Relaxed structures: In6GaAs7

In In6GaAs7, every As atom was replaced by N, P or Sb. Each began in the structure of In6GaAs7, and the atoms and the lattice relaxed within its symmetry.

In6GaAs7 (R3m), relaxed in PBEsol (VASP):
{"group": "R3m", "cell": {"a": 4.266, "c": 73.167}, "sites": [["As", "3a", 0, 0, 0.0015], ["As", "3a", 0, 0, 0.1415], ["As", "3a", 0, 0, 0.2865], ["As", "3a", 0, 0, 0.4264], ["As", "3a", 0, 0, 0.5715], ["As", "3a", 0, 0, 0.7164], ["As", "3a", 0, 0, 0.8565], ["Ga", "3a", 0, 0, 0.75], ["In", "3a", 0, 0, 0.0374], ["In", "3a", 0, 0, 0.1775], ["In", "3a", 0, 0, 0.3225], ["In", "3a", 0, 0, 0.4625], ["In", "3a", 0, 0, 0.6075], ["In", "3a", 0, 0, 0.8925]]}

In6GaSb7 (R3m), relaxed in PBEsol (VASP):
{"group": "R3m", "cell": {"a": 4.572, "c": 78.393}, "sites": [["Ga", "3a", 0, 0, 0.2499], ["In", "3a", 0, 0, 0.1075], ["In", "3a", 0, 0, 0.3926], ["In", "3a", 0, 0, 0.5374], ["In", "3a", 0, 0, 0.6776], ["In", "3a", 0, 0, 0.8224], ["In", "3a", 0, 0, 0.9627], ["Sb", "3a", 0, 0, 0.1435], ["Sb", "3a", 0, 0, 0.2838], ["Sb", "3a", 0, 0, 0.4285], ["Sb", "3a", 0, 0, 0.5735], ["Sb", "3a", 0, 0, 0.7136], ["Sb", "3a", 0, 0, 0.8584], ["Sb", "3a", 0, 0, 0.9987]]}

In6GaP7 (R3m), held on the lattice of In6GaAs7, relaxed in PBEsol (VASP):
{"group": "R3m", "cell": {"a": 4.266, "c": 73.167}, "sites": [["Ga", "3a", 0, 0, 0.2504], ["In", "3a", 0, 0, 0.1075], ["In", "3a", 0, 0, 0.3925], ["In", "3a", 0, 0, 0.5374], ["In", "3a", 0, 0, 0.6775], ["In", "3a", 0, 0, 0.8224], ["In", "3a", 0, 0, 0.9625], ["P", "3a", 0, 0, 0.1435], ["P", "3a", 0, 0, 0.2837], ["P", "3a", 0, 0, 0.4285], ["P", "3a", 0, 0, 0.5736], ["P", "3a", 0, 0, 0.7135], ["P", "3a", 0, 0, 0.8584], ["P", "3a", 0, 0, 0.9986]]}
